Relaxed structures: In3AlP4

Superlattices of In3AlP4 and In3AlAs4 were built with (001) interfaces. Each has n planes of P and then n of As, and n was varied. Each stands free: its atoms and lattice relaxed, so the two kinds of layer share one in-plane lattice. The two pure crystals are given unstrained, in the same structure.

In3AlAs2P2 (Amm2), 1 + 1 superlattice, relaxed in PBE:
{"group": "Amm2", "cell": {"a": 4.217, "b": 8.403, "c": 11.908}, "sites": [["Al", "2a", 0, 0, 0.0044], ["As", "2b", 0.5, 0, 0.3752], ["As", "2b", 0.5, 0, 0.886], ["In", "2a", 0, 0, 0.5046], ["In", "4e", 0.5, 0.2488, 0.7455], ["P", "4d", 0, 0.2385, 0.1194]]}

In3AlAs2P2 (Pmm2), 2 + 2 superlattice, relaxed in PBE:
{"group": "Pmm2", "cell": {"a": 4.21, "b": 8.423, "c": 11.899}, "sites": [["Al", "1a", 0, 0, 0.9905], ["Al", "1b", 0, 0.5, 0.5095], ["As", "1c", 0.5, 0, 0.109], ["As", "1d", 0.5, 0.5, 0.1213], ["As", "2g", 0, 0.2615, 0.385], ["In", "1a", 0, 0, 0.5075], ["In", "1b", 0, 0.5, 0.9911], ["In", "2h", 0.5, 0.2477, 0.2501], ["In", "2h", 0.5, 0.2501, 0.7501], ["P", "1c", 0.5, 0, 0.6288], ["P", "1d", 0.5, 0.5, 0.6191], ["P", "2g", 0, 0.2388, 0.8763]]}

In3AlAs4 (Amm2), relaxed in PBE:
{"group": "Amm2", "cell": {"a": 4.287, "b": 8.587, "c": 12.147}, "sites": [["Al", "2a", 0, 0, 0], ["As", "2b", 0.5, 0, 0.1145], ["As", "2b", 0.5, 0, 0.6251], ["As", "4d", 0, 0.239, 0.8806], ["In", "2a", 0, 0, 0.4991], ["In", "4e", 0.5, 0.2488, 0.25]]}
